Computed properties of Hf4Zr2CS5 (Cm)

This crystal was derived from Hf4Zr2CN5 (Cm; itself made from HfN by substitution) by replacing N by S.

r2SCAN: meta-GGA DFT (VASP), gave the structure
PBEsol: plane-wave DFT (Quantum ESPRESSO), relaxed for itself
MACE-MPA-0: machine-learned potential, relaxed for itself

Computing times, on virtual CPUs of a shared server
Method | k-points | One run
r2SCAN (VASP) | 8×5×8 | not given
r2SCAN (GPAW) | 8×5×8 | 99 min on 8 CPUs
PBEsol (Quantum ESPRESSO) | 8×5×8 | not given
rSCAN (VASP) | 8×5×8 | not given
MACE-MPA-0 | n/a | under 1 s on 1 CPU
One run is the wall time to compute the 12-atom cell from scratch, at fixed geometry with those k-points, plus any analysis of its bands, orbitals and charges, which differs between methods.

The formation energy's elemental references include diamond-cubic C and the S8 molecule. The density of states is a broadened average over interpolated bands, and can be 20% or more from the value at the Fermi level itself. A review of the runs doubts the volume per atom and bulk modulus from MACE-MPA-0, as this method may have relaxed the cell to another structure than the given one.

data_Hf4Zr2CS5
_symmetry_space_group_name_H-M 'Cm'
_symmetry_Int_Tables_number 8
_cell_length_a 19.196
_cell_length_b 3.483
_cell_length_c 6.344
_cell_angle_alpha 90
_cell_angle_beta 107.69
_cell_angle_gamma 90
loop_
_atom_site_label
_atom_site_fract_x
_atom_site_fract_y
_atom_site_fract_z
C1 0.0844 0 0.7513
S1 0.9342 0 0.2653
S2 0.4087 0 0.7341
S3 0.2333 0 0.2449
S4 0.7542 0 0.7484
S5 0.5855 0 0.2572
Zr1 0.007 0 0.9594
Zr2 0.3365 0 0.0542
Hf1 0.5162 0 0.5555
Hf2 0.8306 0 0.4349
Hf3 0.6514 0 0.9499
Hf4 0.1581 0 0.545

At 0 K, MACE-MPA-0 finds no imaginary vibration in a supercell of 24 atoms.

Method | Formation energy (eV/atom) | Volume per atom (Å³) | Bulk modulus (GPa) | Density of states within 0.4 eV of E_F (states/eV per atom)
r2SCAN | −1.484 | 16.84 | n/a | 0.36
PBEsol | −1.431 | 16.25 | n/a | 0.41
MACE-MPA-0 | −1.335 | 17.02 | 116 | n/a

It has no band gap in r2SCAN, and the states at the Fermi level are mainly Hf d and Zr d.